Cd3SO6 (P21/c)

Cd3SO6 was built from Cd3TeO6 (P21/c) by replacing Te by S.

How was it computed?
We optimised the atoms and lattice with plane-wave PBEsol in VASP, keeping the symmetry. We then ran r2SCAN (VASP) on the result. For comparison we relaxed it with the machine-learned potential PET-MAD-S 1.6.

Computing times, on virtual CPUs of a shared server
Method | k-points | One run
PBEsol (VASP) | 5×4×3 | 5.2 min on 1 CPU
r2SCAN (VASP) | 5×4×3 | 4.6 min on 4 CPUs
PET-MAD-S 1.6 | n/a | under 1 s on 1 CPU
One run is the wall time to compute the 20-atom cell from scratch, at fixed geometry with those k-points, plus any analysis of its bands, orbitals and charges, which differs between methods.

The formation energy's elemental references include the S8 molecule.

Where are the atoms?
The crystal is monoclinic (P21/c). Its primitive cell in POSCAR format:
Cd3SO6
1.0
0 -5.3074 0.0314
-5.4309 0 0
0 5.3597 -7.6758
O Cd S
12 6 2
Direct
0.2284 0.7539 0.5703
0.7716 0.2539 0.9297
0.7716 0.2461 0.4297
0.2284 0.7461 0.0703
0.6973 0.6718 0.4526
0.3027 0.1718 0.0474
0.3027 0.3282 0.5474
0.6973 0.8282 0.9526
0.8999 0.9465 0.7924
0.1001 0.4465 0.7076
0.1001 0.0535 0.2076
0.8999 0.5535 0.2924
0.266 0.4557 0.2533
0.734 0.9557 0.2467
0.734 0.5443 0.7467
0.266 0.0443 0.7533
0.5 0.5 0
0.5 0 0.5
0 0.5 0.5
0 0 0

What does the calculation predict?
Property | Method and value
Band gap (eV) | PBEsol gives 0.47, r2SCAN gives 1.07
Formation energy (eV/atom) | PBEsol gives −1.026
Volume per atom (Å³) | PBEsol gives 11.02, PET-MAD-S 1.6 gives 10.94
Bulk modulus (GPa) | PET-MAD-S 1.6 gives 168

In PBEsol the gap is direct; the valence edge is mainly O p; the conduction edge is mainly Cd s and O s.

What is known of its stability?
At 0 K, PET-MAD-S 1.6 finds it unstable, with imaginary vibration in a supercell of 80 atoms (down to 35i cm⁻¹).